Crystal record: LaNiB2 (P41)

The starting structure is that of LaRhC2 (P41), with Rh replaced by Ni, and C replaced by B.

VASP relaxed the atoms and the lattice in PBE, with PBE PAW potentials (B, Ni_pv, La), a 520 eV cutoff, Gaussian smearing of 0.1 eV and 7×7×2 k-points along the computed cell's own vectors. The spins are collinear and spin–orbit coupling is left out, so no moment has an orbital part. An atom's moment is the part within a sphere round it, so the atoms' moments needn't add up to the cell's.

Computing times, on virtual CPUs of a shared server
Method | k-points | Work | Runs | Total CPU time
PBE (VASP) | 7×7×2 | 1 cell of 16 atoms, relaxed | 5 | 3.6 h
A total includes any relaxation, mostly from another method's geometry, and further runs for band edges, spin states, other properties or references, whose cells and meshes can differ.

The PBE formation energy is against the pure elements, each relaxed by the same method, and has no fitted corrections. In a test on known compounds, such values lay typically 0.05 eV per atom from measured enthalpies, and over 0.18 in one case of ten. It doesn't show whether the crystal is stable against other compounds.

Property | Method and value
Net spin moment of the 16-atom cell | PBE gives 0.00 μB
Formation energy | PBE gives −0.275 eV/atom
Volume | PBE gives 15.28 Å³ per atom

In PBE the state given has no atom with a moment of 0.1 μB or more, and no gap or one of under 0.1 eV. Its spins started with sizes of 1.5 μB on Ni. The crystal was first relaxed from a start with parallel spins, and two other patterns of signs were then tried at that geometry. Both ended with much the same moments as the first. An order that wasn't tried may lie lower. The relaxation kept the symmetry of the atoms and their starting spins. Any distortions of under 0.02 Å were then averaged out.

The crystal is tetragonal (P41). Its 16-atom cell in JSON:
{"lattice_angstrom": [[4.041, 0.0, 0.0], [0.0, 4.041, 0.0], [0.0, 0.0, 14.9763]], "species": ["B", "B", "B", "B", "B", "B", "B", "B", "Ni", "Ni", "Ni", "Ni", "La", "La", "La", "La"], "fractional": [[0.6323, 0.376, 0.5899], [0.624, 0.6323, 0.8399], [0.376, 0.3677, 0.3399], [0.3677, 0.624, 0.0899], [0.8871, 0.3759, 0.5066], [0.6241, 0.8871, 0.7566], [0.3759, 0.1129, 0.2566], [0.1129, 0.6241, 0.0066], [0.6291, 0.6185, 0.9735], [0.3815, 0.6291, 0.2235], [0.6185, 0.3709, 0.7235], [0.3709, 0.3815, 0.4735], [0.8738, 0.8729, 0.3737], [0.1271, 0.8738, 0.6237], [0.8729, 0.1262, 0.1237], [0.1262, 0.1271, 0.8737]]}

Spin moments in μB, in the same order of atoms:
PBE: 0.00 0.00 0.00 0.00 0.00 0.00 0.00 0.00 0.00 0.00 0.00 0.00 0.00 0.00 0.00 0.00